NaLiZnO2 (C2/m)

The starting structure is a calculated one from the Alexandria database (agm004993603).

Method
Our DFT code relaxed the cell in HSE06, with our DFT code's soft PAW datasets, plane waves to 420 eV, Gaussian smearing of 0.02 eV. A copy was also relaxed with r2SCAN (our DFT code), the machine-learned potential MACE-MPA-0+D3(BJ) and r2SCAN+D3(BJ) (our DFT code).

Computing times, on virtual CPUs of a shared AMD EPYC server
Method | k-points | One run
HSE06 (our DFT code) | 8×8×4 | 1.7 min on 4 CPUs
r2SCAN (our DFT code) | 8×8×4 | 52 s on 1 CPU
r2SCAN+D3(BJ) (our DFT code) | 8×8×4 | 27 s on 1 CPU
SCAN+rVV10 (VASP) | 8×8×4 | not given
HISS (our DFT code) | 5×5×3 | 62 s on 1 CPU
MACE-MPA-0+D3(BJ) | n/a | under 1 s on 1 CPU
One run is the wall time to compute the 10-atom cell from scratch, at fixed geometry with those k-points, plus any analysis of its bands, orbitals and charges, which differs between methods. Semilocal runs correct the energies, forces and stresses of HISS (our DFT code) for a coarse k-mesh, and a single run's time leaves them out.

Structure
Monoclinic, C2/m (No. 12), with a = 10.754 Å, b = 3.265 Å, c = 6.711 Å, β = 100.6°
Li 4i (0.1828, 0, 0.550)
O 4i (0.1302, 0, 0.812), 4i (0.3682, 0, 0.587)
Na 4i (0.1803, 0, 0.153)
Zn 4i (0.4561, 0, 0.293)

Na has 5 O at 2.26 to 2.59 Å; Li has 4 O at 1.91 to 1.96 Å; Zn has 3 O at 1.91 to 1.94 Å.

Properties
Property | Method and value
Band gap (eV) | HSE06 gives 3.42, r2SCAN gives 2.29, r2SCAN+D3(BJ) gives 2.35
Formation energy (eV/atom) | HSE06 gives −1.587, r2SCAN gives −1.700, MACE-MPA-0+D3(BJ) gives −1.723, r2SCAN+D3(BJ) gives −1.739
Volume per atom (Å³) | HSE06 gives 11.58, r2SCAN gives 11.47, MACE-MPA-0+D3(BJ) gives 11.79, r2SCAN+D3(BJ) gives 11.23
Bulk modulus (GPa) | MACE-MPA-0+D3(BJ) gives 76
Harmonic-mean electron mass (m_e) | r2SCAN gives 0.388, r2SCAN+D3(BJ) gives 0.393
Shear modulus (GPa) | MACE-MPA-0+D3(BJ) gives 31
Debye temperature from elasticity (K) | MACE-MPA-0+D3(BJ) gives 433
Highest TO phonon at Γ (cm⁻¹) | MACE-MPA-0+D3(BJ) gives 608

In HSE06 the gap is direct.

Stability
At 0 K, PBEsol in our DFT code finds no imaginary vibration at the zone centre.